Ba3MgZn2Cu6 (C2/m)

This crystal was modelled from BaMgAu2 (R-3m) by replacing Au by Cu, then replacing 66.7% of the Mg by Zn in an ordered pattern.

How was it computed?
r2SCAN: meta-GGA DFT (our DFT code), gave the structure
HSE06: hybrid DFT (our DFT code), at the r2SCAN geometry
PBEsol: plane-wave DFT (our DFT code), relaxed for itself

Computing times, on virtual CPUs of a shared AMD EPYC server
Method | k-points | One run
r2SCAN (our DFT code) | 6×6×6 | 3.4 min on 2 CPUs
r2SCAN (VASP) | 6×6×6 | not given
PBEsol (our DFT code) | 6×6×6 | 2.8 min on 1 CPU
r2SCAN+SOC (our DFT code) | 6×6×6 | 4.2 min on 8 CPUs
HSE06 (our DFT code) | 6×6×6 | 3.5 min on 12 CPUs
HSEsol (our DFT code) | 6×6×6 | 3.1 min on 12 CPUs
One run is the wall time to compute the 12-atom cell from scratch, at fixed geometry with those k-points, plus any analysis of its bands, orbitals and charges, which differs between methods.

HSE06 tends to make a metal's bands too wide and its moments too large, so a GGA is often nearer to measurement. The density of states is a broadened average over interpolated bands, and can be 20% or more from the value at the Fermi level itself.

What does the calculation predict?
Property | Method and value
Formation energy (eV/atom) | r2SCAN gives −0.094, PBEsol gives −0.074
Volume per atom (Å³) | r2SCAN gives 23.11, PBEsol gives 22.27
Bulk modulus (GPa) | PBEsol gives 48
Density of states within 0.4 eV of E_F (states/eV per atom) | r2SCAN gives 0.50, HSE06 gives 0.43, PBEsol gives 0.52
Shear modulus (GPa) | PBEsol gives 21

It has no band gap in r2SCAN. It has none in HSE06 or HSEsol either. With 7×7×7 k-points in place of 6×6×6, r2SCAN gives a density of states within 0.4 eV of E_F of 0.54 states/eV per atom.

What is known of its stability?
At 0 K, PBEsol finds no imaginary vibration at the zone centre. Its r2SCAN energy of mixing from BaMgCu2 and BaZnCu2 in the R-3m structure is +6 meV/atom.

Where are the atoms?
data_Ba3MgZn2Cu6
_symmetry_space_group_name_H-M 'C2/m'
_symmetry_Int_Tables_number 12
_cell_length_a 7.594
_cell_length_b 13.155
_cell_length_c 6.09
_cell_angle_alpha 90
_cell_angle_beta 114.29
_cell_angle_gamma 90
loop_
_atom_site_label
_atom_site_fract_x
_atom_site_fract_y
_atom_site_fract_z
Zn1 0 0.1665 0.5
Mg1 0 0.5 0.5
Ba1 0 0.3292 0
Ba2 0 0 0
Cu1 0.3104 0.1701 0.4416
Cu2 0.1794 0 0.5602